Relaxed structures: SnGe9

In SnGe9, every Sn atom was replaced by Si or Pb. Each began in the structure of SnGe9, and the atoms and the lattice relaxed within its symmetry.

SnGe9 (R3m), relaxed in LDA (VASP):
{"group": "R3m", "cell": {"a": 4.042, "c": 49.552}, "sites": [["Ge", "3a", 0, 0, 0.0016], ["Ge", "3a", 0, 0, 0.1476], ["Ge", "3a", 0, 0, 0.1965], ["Ge", "3a", 0, 0, 0.3508], ["Ge", "3a", 0, 0, 0.4], ["Ge", "3a", 0, 0, 0.6032], ["Ge", "3a", 0, 0, 0.7492], ["Ge", "3a", 0, 0, 0.7984], ["Ge", "3a", 0, 0, 0.9524], ["Sn", "3a", 0, 0, 0.5504]]}

SnGe9 (R3m), relaxed in SCAN (VASP):
{"group": "R3m", "cell": {"a": 4.085, "c": 50.076}, "sites": [["Ge", "3a", 0, 0, 0.0476], ["Ge", "3a", 0, 0, 0.2016], ["Ge", "3a", 0, 0, 0.2509], ["Ge", "3a", 0, 0, 0.3968], ["Ge", "3a", 0, 0, 0.6001], ["Ge", "3a", 0, 0, 0.6493], ["Ge", "3a", 0, 0, 0.8034], ["Ge", "3a", 0, 0, 0.8523], ["Ge", "3a", 0, 0, 0.9984], ["Sn", "3a", 0, 0, 0.4497]]}

SnGe9 (R3m), relaxed in WC (SIESTA):
{"group": "R3m", "cell": {"a": 4.117, "c": 50.454}, "sites": [["Ge", "3a", 0, 0, 0.0477], ["Ge", "3a", 0, 0, 0.2016], ["Ge", "3a", 0, 0, 0.2508], ["Ge", "3a", 0, 0, 0.3969], ["Ge", "3a", 0, 0, 0.6], ["Ge", "3a", 0, 0, 0.6493], ["Ge", "3a", 0, 0, 0.8034], ["Ge", "3a", 0, 0, 0.8524], ["Ge", "3a", 0, 0, 0.9984], ["Sn", "3a", 0, 0, 0.4497]]}

SiGe9 (R3m), relaxed in LDA (VASP):
{"group": "R3m", "cell": {"a": 3.96, "c": 48.479}, "sites": [["Ge", "3a", 0, 0, 0.0004], ["Ge", "3a", 0, 0, 0.0506], ["Ge", "3a", 0, 0, 0.1996], ["Ge", "3a", 0, 0, 0.2498], ["Ge", "3a", 0, 0, 0.4008], ["Ge", "3a", 0, 0, 0.6], ["Ge", "3a", 0, 0, 0.6502], ["Ge", "3a", 0, 0, 0.7991], ["Ge", "3a", 0, 0, 0.8494], ["Si", "3a", 0, 0, 0.45]]}

SiGe9 (R3m), relaxed in WC (SIESTA):
{"group": "R3m", "cell": {"a": 4.03, "c": 49.344}, "sites": [["Ge", "3a", 0, 0, 0.0005], ["Ge", "3a", 0, 0, 0.0507], ["Ge", "3a", 0, 0, 0.1995], ["Ge", "3a", 0, 0, 0.2498], ["Ge", "3a", 0, 0, 0.401], ["Ge", "3a", 0, 0, 0.6], ["Ge", "3a", 0, 0, 0.6503], ["Ge", "3a", 0, 0, 0.7989], ["Ge", "3a", 0, 0, 0.8493], ["Si", "3a", 0, 0, 0.45]]}

PbGe9 (R3m), relaxed in LDA (VASP):
{"group": "R3m", "cell": {"a": 4.055, "c": 50.297}, "sites": [["Ge", "3a", 0, 0, 0.0024], ["Ge", "3a", 0, 0, 0.1463], ["Ge", "3a", 0, 0, 0.1945], ["Ge", "3a", 0, 0, 0.3512], ["Ge", "3a", 0, 0, 0.3998], ["Ge", "3a", 0, 0, 0.6049], ["Ge", "3a", 0, 0, 0.7487], ["Ge", "3a", 0, 0, 0.7973], ["Ge", "3a", 0, 0, 0.9537], ["Pb", "3a", 0, 0, 0.5513]]}

PbGe9 (R3m), relaxed in SCAN (VASP):
{"group": "R3m", "cell": {"a": 4.099, "c": 50.792}, "sites": [["Ge", "3a", 0, 0, 0.0023], ["Ge", "3a", 0, 0, 0.1464], ["Ge", "3a", 0, 0, 0.1947], ["Ge", "3a", 0, 0, 0.3512], ["Ge", "3a", 0, 0, 0.3998], ["Ge", "3a", 0, 0, 0.6048], ["Ge", "3a", 0, 0, 0.7487], ["Ge", "3a", 0, 0, 0.7974], ["Ge", "3a", 0, 0, 0.9536], ["Pb", "3a", 0, 0, 0.5511]]}

PbGe9 (R3m), relaxed in WC (SIESTA):
{"group": "R3m", "cell": {"a": 4.132, "c": 51.229}, "sites": [["Ge", "3a", 0, 0, 0.0463], ["Ge", "3a", 0, 0, 0.2027], ["Ge", "3a", 0, 0, 0.2513], ["Ge", "3a", 0, 0, 0.3951], ["Ge", "3a", 0, 0, 0.6002], ["Ge", "3a", 0, 0, 0.6488], ["Ge", "3a", 0, 0, 0.8055], ["Ge", "3a", 0, 0, 0.8537], ["Ge", "3a", 0, 0, 0.9976], ["Pb", "3a", 0, 0, 0.4488]]}
